Relaxed structures: Dy2BiO2

In Dy2BiO2 at 2.5 GPa, every Dy atom was replaced by Er or Lu. Each began in the structure of Dy2BiO2, and the atoms and the lattice relaxed at 2.5 GPa within its symmetry.

Er2BiO2 (I4/mmm), at 2.5 GPa, spin-polarized, relaxed in PBEsol (VASP):
{"group": "I4/mmm", "cell": {"a": 3.772, "c": 13.357}, "sites": [["Bi", "2a", 0, 0, 0], ["Er", "4e", 0, 0, 0.3319], ["O", "4d", 0, 0.5, 0.25]]}

Lu2BiO2 (I4/mmm), at 2.5 GPa, relaxed in PBEsol (VASP):
{"group": "I4/mmm", "cell": {"a": 3.742, "c": 12.924}, "sites": [["Bi", "2a", 0, 0, 0], ["Lu", "4e", 0, 0, 0.3339], ["O", "4d", 0, 0.5, 0.25]]}
